Mg2CdHgI8 (Pm)

Mg2CdHgI8 was modelled from MgHgI4 (P21/m; itself made from HgI2 by substitution) by replacing 50% of the Hg by Cd in an ordered pattern.

How was it computed?
GPAW relaxed the cell in PBE+D3(BJ), with GPAW's PBE PAW data sets, plane waves to 550 eV, Gaussian smearing of 0.02 eV, D3(BJ) dispersion. That geometry also served for the hybrid PBE0 (VASP). A copy was also relaxed with the machine-learned potential PET-MAD-S 1.6+D3(BJ).

Computing times, on virtual CPUs of a shared server
Method | k-points | One run
PBE+D3(BJ) (GPAW) | 3×6×2 | 3.5 min on 6 CPUs
TASK (GPAW) | 3×6×2 | 5.2 min on 6 CPUs
PBE0 (VASP) | 2×3×1 | not given
PET-MAD-S 1.6+D3(BJ) | n/a | under 1 s on 1 CPU
One run is the wall time to compute the 12-atom cell from scratch, at fixed geometry with those k-points, plus any analysis of its bands, orbitals and charges, which differs between methods.

Spin-orbit coupling is left out of the properties listed below, though the crystal holds Hg and I. The formation energy's elemental references include the I2 molecule.

Where are the atoms?
The crystal is monoclinic (Pm). Its primitive cell in POSCAR format:
Mg2CdHgI8
1.0
8.6616 0 -0.0011
0 4.3456 0
-4.3324 0 12.687
Mg I Cd Hg
2 8 1 1
Direct
0.5013 0.25 0.7507
0.4989 0.75 0.2489
0.5641 0.25 0.3811
0.8143 0.25 0.8874
0.4358 0.75 0.6184
0.6752 0.75 0.1122
0.0736 0.25 0.3958
0.3221 0.25 0.8858
0.9279 0.75 0.6084
0.1867 0.75 0.1109
0.9981 0.25 0.7488
0.0021 0.75 0.2517

What does the calculation predict?
Band gap (eV): PBE+D3(BJ) gives 1.91, PBE0 gives 3.56
Formation energy (eV/atom): PBE+D3(BJ) gives −1.011, PET-MAD-S 1.6+D3(BJ) gives −1.089
Volume per atom (Å³): PBE+D3(BJ) gives 39.79, PET-MAD-S 1.6+D3(BJ) gives 40.14
Bulk modulus (GPa): PET-MAD-S 1.6+D3(BJ) gives 13

In PBE+D3(BJ) the gap is nearly direct; the valence edge is mainly I p; the conduction edge is mainly Hg s and I p.

What is known of its stability?
At 0 K, PET-MAD-S 1.6+D3(BJ) finds no imaginary vibration in a supercell of 24 atoms.